Relaxed structures: Hf6ZrN7

One point defect at a time was put into Hf6ZrN7: Zr-on-Hf antisite (site 3 of 3); H interstitial. The perfect cell has 42 atoms. Its lattice was held, and the atoms relaxed.

Hf6ZrN7 (C2/m), relaxed in r2SCAN:
{"group": "C2/m", "cell": {"a": 5.553, "b": 3.206, "c": 18.429, "beta": 95.76}, "sites": [["Hf", "4i", 0.0708, 0, 0.213], ["Hf", "4i", 0.1427, 0.5, 0.9287], ["Hf", "4i", 0.2144, 0, 0.6435], ["N", "2a", 0, 0, 0], ["N", "4i", 0.0718, 0.5, 0.7153], ["N", "4i", 0.1415, 0, 0.4245], ["N", "4i", 0.2141, 0.5, 0.1423], ["Zr", "2d", 0, 0.5, 0.5]]}

A neutral Zr-on-Hf antisite (site 3 of 3) in Hf6ZrN7 (C2/m), 42-atom cell, relaxed in r2SCAN:
42
Lattice="-4.8086 -2.7763 0 0 5.5525 0 1.6029 -0.9254 -18.3353" pbc="T T T"
Hf -3.205 -1.85 -17.03
Hf -1.603 0.924 -17.03
Zr 0.001 3.701 -17.025
N -3.174 -0.018 -15.705
N 0 0.035 -15.704
N -1.634 2.759 -15.704
Hf -1.596 -0.929 -14.426
Hf -3.215 1.846 -14.427
Hf 0 1.861 -14.427
N -3.205 -1.85 -13.112
N -1.603 0.925 -13.112
N -0.001 3.702 -13.106
Hf -3.208 0.001 -11.792
Hf 0.001 -0.002 -11.792
Hf -1.6 2.776 -11.792
N -1.603 -0.925 -10.548
N -3.205 1.851 -10.548
N 0 1.85 -10.548
Zr -3.207 -1.851 -9.168
Zr -1.603 0.926 -9.168
Zr 0.001 3.701 -9.166
N -3.206 0 -7.785
N 0 0 -7.785
N -1.603 2.776 -7.785
Hf -1.603 -0.925 -6.54
Hf -3.206 1.851 -6.536
Hf 0 1.851 -6.536
N -3.206 -1.852 -5.224
N -1.603 0.926 -5.224
N 0.001 3.701 -5.224
Hf -3.201 -0.003 -3.912
Hf -0.003 -0.002 -3.912
Hf -1.603 2.78 -3.912
N -1.602 -0.926 -2.617
N -3.206 1.851 -2.611
N 0 1.851 -2.611
Hf -3.197 -1.845 -1.31
Hf -1.604 0.915 -1.31
Hf -0.01 3.707 -1.311
N -4.779 -2.76 -0.022
N -3.236 0.017 -0.022
N -1.603 2.742 -0.022

A neutral Zr-on-Hf antisite (site 3 of 3) in Hf6ZrN7 (C2/m), 42-atom cell, relaxed in PBEsol (doubtful: it relaxed to a cell whose proportions differ from the given one's by over 8%):
42
Lattice="-4.7823 -2.761 0 0 5.5221 0 1.5941 -0.9204 -18.2256" pbc="T T T"
Hf -3.187 -1.84 -16.928
Hf -1.594 0.92 -16.928
Zr 0 3.681 -16.926
N -3.164 -0.014 -15.613
N 0 0.027 -15.613
N -1.618 2.748 -15.613
Hf -1.589 -0.923 -14.334
Hf -3.194 1.837 -14.334
Hf 0 1.848 -14.334
N -3.188 -1.84 -13.031
N -1.594 0.92 -13.031
N 0 3.682 -13.027
Hf -3.19 0.001 -11.722
Hf 0.001 -0.002 -11.722
Hf -1.592 2.761 -11.722
N -1.594 -0.92 -10.469
N -3.188 1.841 -10.469
N 0 1.84 -10.469
Zr -3.189 -1.841 -9.113
Zr -1.594 0.921 -9.113
Zr 0 3.681 -9.111
N -3.188 0 -7.755
N 0 0 -7.755
N -1.594 2.761 -7.755
Hf -1.594 -0.92 -6.501
Hf -3.188 1.84 -6.499
Hf 0 1.841 -6.499
N -3.188 -1.841 -5.195
N -1.594 0.921 -5.195
N 0 3.681 -5.194
Hf -3.185 -0.002 -3.894
Hf -0.002 -0.001 -3.893
Hf -1.594 2.763 -3.893
N -1.594 -0.92 -2.602
N -3.188 1.841 -2.598
N 0 1.841 -2.598
Hf -3.182 -1.837 -1.301
Hf -1.595 0.913 -1.301
Hf -0.006 3.685 -1.302
N -4.759 -2.748 -0.017
N -3.211 0.013 -0.018
N -1.594 2.735 -0.017

A neutral H interstitial in Hf6ZrN7 (C2/m), 42-atom cell, relaxed in r2SCAN:
43
Lattice="-4.8086 -2.7763 0 0 5.5525 0 1.6029 -0.9254 -18.3353" pbc="T T T"
N -1.601 -0.927 -18.328
Hf -3.206 -1.851 -17.034
Hf -1.603 0.926 -17.034
Hf 0.002 3.701 -17.035
N -3.204 -0.001 -15.746
N -0.002 -0.001 -15.742
N -1.603 2.778 -15.742
Hf -1.609 -0.922 -14.447
Hf -3.207 1.843 -14.448
Hf 0.006 1.856 -14.448
N -3.206 -1.835 -13.134
N -1.616 0.918 -13.134
N 0.012 3.694 -13.133
Hf -3.207 0 -11.786
Hf 0.001 0 -11.839
Hf -1.602 2.776 -11.839
N -1.504 -0.983 -10.609
N -0.099 1.794 -10.609
N -3.206 1.965 -10.609
H -3.205 0 -9.78
Zr -3.206 -1.83 -9.161
Zr -1.621 0.916 -9.161
Zr 0.019 3.691 -9.161
N -0.001 0 -7.796
N -1.603 2.777 -7.796
N -3.205 0 -7.623
Hf -1.593 -0.931 -6.522
Hf -0.012 1.844 -6.523
Hf -3.206 1.864 -6.523
N -3.206 -1.854 -5.196
N -1.6 0.927 -5.196
N -0.003 3.703 -5.196
Hf -3.204 -0.001 -3.907
Hf 0 0 -3.879
Hf -1.603 2.776 -3.879
N -1.604 -0.925 -2.6
N -3.207 1.848 -2.6
N 0.002 1.854 -2.6
Hf -3.205 -1.845 -1.305
Hf -1.608 0.922 -1.305
Hf 0.003 3.7 -1.3
N 0 0.002 -0.002
N -1.605 2.775 -0.002

A neutral H interstitial in Hf6ZrN7 (C2/m), 42-atom cell, relaxed in PBEsol (doubtful: it relaxed to a cell whose proportions differ from the given one's by over 8%):
43
Lattice="-4.7823 -2.761 0 0 5.5221 0 1.5941 -0.9204 -18.2256" pbc="T T T"
N -1.592 -0.921 -18.219
Hf -3.189 -1.841 -16.933
Hf -1.594 0.921 -16.933
Hf 0.002 3.681 -16.934
N -3.187 -0.001 -15.648
N -0.001 -0.001 -15.643
N -1.594 2.762 -15.643
Hf -1.599 -0.917 -14.353
Hf -3.189 1.834 -14.352
Hf 0.005 1.845 -14.352
N -3.188 -1.828 -13.051
N -1.605 0.914 -13.051
N 0.01 3.675 -13.051
Hf 0 0 -11.762
Hf -1.594 2.761 -11.762
Hf -3.189 0 -11.72
N -1.502 -0.974 -10.518
N -0.092 1.787 -10.519
N -3.188 1.947 -10.519
H -3.188 0 -9.739
Zr -3.188 -1.823 -9.109
Zr -1.61 0.912 -9.109
Zr 0.016 3.672 -9.109
N -0.001 0 -7.765
N -1.595 2.762 -7.765
N -3.188 0 -7.615
Hf -1.586 -0.925 -6.481
Hf -0.009 1.835 -6.482
Hf -3.188 1.851 -6.482
N -3.188 -1.843 -5.17
N -1.592 0.922 -5.17
N -0.002 3.682 -5.17
Hf -3.186 -0.001 -3.891
Hf 0 0 -3.867
Hf -1.594 2.761 -3.867
N -1.595 -0.92 -2.587
N -3.19 1.838 -2.587
N 0.002 1.843 -2.587
Hf -3.187 -1.836 -1.295
Hf -1.598 0.917 -1.295
Hf 0.003 3.68 -1.29
N 0 0.002 -0.002
N -1.596 2.76 -0.002
